Crystal record: TaV3Cu2 (Amm2)

TaV3Cu2 was derived from V2Cu (Fmmm) by replacing 25% of the V by Ta in an ordered pattern.

VASP relaxed the cell in r2SCAN, with PBE PAW potentials (V_sv, Cu, Ta_pv), a 500 eV cutoff, Gaussian smearing of 0.1 eV. A copy was also relaxed with PBEsol (Quantum ESPRESSO), the machine-learned potential PET-OMAD-S and BEEF-vdW (VASP).

Computing times, on virtual CPUs of a shared Intel Xeon server
Method | k-points | One run
r2SCAN (VASP) | 11×9×9 | not given
PBEsol (Quantum ESPRESSO) | 11×9×9 | 3.4 min on 8 CPUs
BEEF-vdW (VASP) | 11×9×9 | not given
PET-OMAD-S | n/a | under 1 s on 1 CPU
One run is the wall time to compute the 6-atom cell from scratch, at fixed geometry with those k-points, plus any analysis of its bands, orbitals and charges, which differs between methods.

BEEF-vdW is a GGA with nonlocal correlation for dispersion forces, fitted with surface chemistry in mind. The density of states is a broadened average over interpolated bands, and can be 20% or more from the value at the Fermi level itself.

Property | r2SCAN | PBEsol | PET-OMAD-S | BEEF-vdW
Formation energy (eV/atom) | 0.057 | 0.048 | 0.067 | 0.071
Volume per atom (Å³) | 13.56 | 13.22 | 13.21 | 13.97
Bulk modulus (GPa) | n/a | n/a | 170 | n/a
Density of states within 0.4 eV of E_F (states/eV per atom) | 0.85 | 0.87 | n/a | 0.96

It has no band gap in r2SCAN, and the states at the Fermi level are mainly V d.

At 0 K, PET-OMAD-S finds no imaginary vibration in a supercell of 24 atoms. In r2SCAN it is unstable against its elements.

The crystal is orthorhombic (Amm2). Its primitive cell in JSON:
{"lattice_angstrom": [[2.0766, 2.5464, 0.0], [3.0683, -2.5023, 0.0], [1.5342, -1.2511, -6.2544]], "species": ["Ta", "V", "V", "V", "Cu", "Cu"], "fractional": [[0.5, 0.8356, 0.3287], [0.0, 0.3307, 0.3386], [0.0, 0.6619, 0.6762], [0.5, 0.1658, 0.6684], [0.0, 0.0052, 0.9896], [0.5, 0.5007, 0.9986]]}